Relaxed structures: SnSi3

Films of SnSi3 with (11-20) faces were cut to different thicknesses. Hydrogen caps every broken bond. The in-plane lattice was held at the bulk's, and all atoms relaxed.

The (11-20) surface of SnSi3 (P3m1), 10.1 Å film, hydrogen-capped, relaxed in PBE (VASP):
28
Lattice="6.732 0 0 0 7.0172 0 0 0 23.8892" pbc="T T F"
H 6.627 2.124 6.307
H 0.274 5.017 6.524
H 3.071 1.745 6.905
H 3.585 5.277 6.9
Sn 6.29 1.184 7.724
Si 0.584 5.836 7.744
Si 3.7 1.126 8.126
Si 2.928 5.891 8.108
Si 0.555 2.315 9.834
Sn 6.301 4.693 9.84
Si 2.93 2.36 10.002
Si 3.67 4.663 10.005
Si 3.657 1.166 11.945
Sn 6.297 1.187 11.945
Si 0.553 5.828 11.945
Si 2.936 5.857 11.945
Si 2.93 2.36 13.888
Si 3.67 4.663 13.884
Sn 6.301 4.693 14.05
Si 0.555 2.315 14.055
Si 3.7 1.126 15.763
Si 2.928 5.891 15.781
Si 0.584 5.836 16.145
Sn 6.29 1.184 16.165
H 3.071 1.745 16.984
H 3.585 5.277 16.989
H 0.274 5.017 17.366
H 6.627 2.124 17.582

The (11-20) surface of SnSi3 (P3m1), 12.2 Å film, hydrogen-capped, relaxed in PBE (VASP):
32
Lattice="6.732 0 0 0 7.0172 0 0 0 25.9152" pbc="T T F"
H 6.602 2.113 6.273
H 0.301 5.016 6.505
H 3.059 1.749 6.94
H 3.6 5.275 6.936
Sn 6.29 1.182 7.702
Si 0.588 5.837 7.73
Si 2.927 5.893 8.133
Si 3.705 1.127 8.152
Si 0.558 2.317 9.806
Sn 6.299 4.69 9.819
Si 2.93 2.361 10.029
Si 3.67 4.665 10.034
Sn 6.294 1.184 11.904
Si 0.553 5.832 11.916
Si 3.657 1.168 11.978
Si 2.933 5.859 11.977
Si 2.933 2.35 13.939
Si 3.657 4.677 13.937
Si 0.553 2.323 13.999
Sn 6.294 4.692 14.011
Si 3.67 1.157 15.882
Si 2.93 5.869 15.886
Sn 6.299 1.182 16.096
Si 0.558 5.826 16.11
Si 2.927 2.384 17.782
Si 3.705 4.635 17.764
Si 0.588 2.328 18.185
Sn 6.29 4.691 18.214
H 3.6 1.767 18.979
H 3.059 5.257 18.975
H 0.301 1.507 19.41
H 6.602 5.621 19.642
